Relaxed structures: FeS

The amount of Bi in a sheet of FeS was varied, by putting it in place of one Fe atom in cells of 36, 16 and 8 atoms. In each cell the atoms and the in-plane lattice relaxed.

A sheet of FeS, relaxed in WC (SIESTA):
4
Lattice="3.5448 0 0 0 3.5448 0 0 0 16.3228" pbc="T T F"
S 0 1.772 6.923
Fe 0 0 8.161
Fe 1.772 1.772 8.161
S 1.772 0 9.4

Bi substituting for Fe in a sheet of FeS, 25% Bi, spin-polarized, relaxed in PBE (VASP) (doubtful):
8
Lattice="-3.8747 3.8396 0 -3.9392 -3.904 0 0 0 16.3228" pbc="T T F"
S -4.164 -2.27 6.618
S -3.825 1.722 6.815
Fe -4.285 -0.286 7.529
Fe -1.961 1.549 8.031
Fe -3.882 3.63 8.015
S -5.81 -0.363 9.045
Bi -2.309 -1.192 9.159
S -0.902 0.748 9.967

Bi substituting for Fe in a sheet of FeS, 25% Bi, spin-polarized, relaxed in LDA (GPAW) (doubtful):
8
Lattice="-3.6111 3.6251 0 -3.7353 -3.7507 0 0 0 16.3228" pbc="T T F"
S -3.948 -2.254 6.759
S -3.68 1.598 6.814
Fe -4.018 -0.312 7.605
Fe -1.912 1.513 7.998
Fe -3.528 3.396 8.002
Bi -2.181 -1.155 9.109
S -5.461 -0.444 9.089
S -4.491 -2.946 9.803
